Relaxed structures: ZrTiPd2Sn2

Hydrostatic pressure was applied to ZrTiPd2Sn2. The atoms and the lattice relaxed at each pressure.

ZrTiPd2Sn2 (P-4m2), relaxed in PBE (VASP):
{"group": "P-4m2", "cell": {"a": 4.459, "c": 6.308}, "sites": [["Pd", "2g", 0, 0.5, 0.2571], ["Sn", "1b", 0.5, 0.5, 0], ["Sn", "1d", 0, 0, 0.5], ["Ti", "1c", 0.5, 0.5, 0.5], ["Zr", "1a", 0, 0, 0]]}

ZrTiPd2Sn2 (P-4m2), at 2 GPa, relaxed in PBEsol (Quantum ESPRESSO):
{"group": "P-4m2", "cell": {"a": 4.379, "c": 6.194}, "sites": [["Pd", "2g", 0, 0.5, 0.2574], ["Sn", "1b", 0.5, 0.5, 0], ["Sn", "1d", 0, 0, 0.5], ["Ti", "1c", 0.5, 0.5, 0.5], ["Zr", "1a", 0, 0, 0]]}

ZrTiPd2Sn2 (P-4m2), at 2 GPa, relaxed in PBE (VASP):
{"group": "P-4m2", "cell": {"a": 4.435, "c": 6.274}, "sites": [["Pd", "2g", 0, 0.5, 0.2572], ["Sn", "1b", 0.5, 0.5, 0], ["Sn", "1d", 0, 0, 0.5], ["Ti", "1c", 0.5, 0.5, 0.5], ["Zr", "1a", 0, 0, 0]]}

ZrTiPd2Sn2 (P-4m2), at 2 GPa, relaxed in r2SCAN (VASP):
{"group": "P-4m2", "cell": {"a": 4.414, "c": 6.244}, "sites": [["Pd", "2g", 0, 0.5, 0.2575], ["Sn", "1b", 0.5, 0.5, 0], ["Sn", "1d", 0, 0, 0.5], ["Ti", "1c", 0.5, 0.5, 0.5], ["Zr", "1a", 0, 0, 0]]}

ZrTiPd2Sn2 (P-4m2), at 4 GPa, relaxed in PBEsol (Quantum ESPRESSO):
{"group": "P-4m2", "cell": {"a": 4.358, "c": 6.166}, "sites": [["Pd", "2g", 0, 0.5, 0.2575], ["Sn", "1b", 0.5, 0.5, 0], ["Sn", "1d", 0, 0, 0.5], ["Ti", "1c", 0.5, 0.5, 0.5], ["Zr", "1a", 0, 0, 0]]}

ZrTiPd2Sn2 (P-4m2), at 4 GPa, relaxed in PBE (VASP):
{"group": "P-4m2", "cell": {"a": 4.413, "c": 6.242}, "sites": [["Pd", "2g", 0, 0.5, 0.2574], ["Sn", "1b", 0.5, 0.5, 0], ["Sn", "1d", 0, 0, 0.5], ["Ti", "1c", 0.5, 0.5, 0.5], ["Zr", "1a", 0, 0, 0]]}

ZrTiPd2Sn2 (P-4m2), at 4 GPa, relaxed in r2SCAN (VASP):
{"group": "P-4m2", "cell": {"a": 4.393, "c": 6.215}, "sites": [["Pd", "2g", 0, 0.5, 0.2576], ["Sn", "1b", 0.5, 0.5, 0], ["Sn", "1d", 0, 0, 0.5], ["Ti", "1c", 0.5, 0.5, 0.5], ["Zr", "1a", 0, 0, 0]]}

ZrTiPd2Sn2 (P-4m2), at 6 GPa, relaxed in PBEsol (Quantum ESPRESSO):
{"group": "P-4m2", "cell": {"a": 4.34, "c": 6.14}, "sites": [["Pd", "2g", 0, 0.5, 0.2576], ["Sn", "1b", 0.5, 0.5, 0], ["Sn", "1d", 0, 0, 0.5], ["Ti", "1c", 0.5, 0.5, 0.5], ["Zr", "1a", 0, 0, 0]]}

ZrTiPd2Sn2 (P-4m2), at 6 GPa, relaxed in PBE (VASP):
{"group": "P-4m2", "cell": {"a": 4.392, "c": 6.213}, "sites": [["Pd", "2g", 0, 0.5, 0.2575], ["Sn", "1b", 0.5, 0.5, 0], ["Sn", "1d", 0, 0, 0.5], ["Ti", "1c", 0.5, 0.5, 0.5], ["Zr", "1a", 0, 0, 0]]}

ZrTiPd2Sn2 (P-4m2), at 6 GPa, relaxed in r2SCAN (VASP):
{"group": "P-4m2", "cell": {"a": 4.374, "c": 6.188}, "sites": [["Pd", "2g", 0, 0.5, 0.2577], ["Sn", "1b", 0.5, 0.5, 0], ["Sn", "1d", 0, 0, 0.5], ["Ti", "1c", 0.5, 0.5, 0.5], ["Zr", "1a", 0, 0, 0]]}
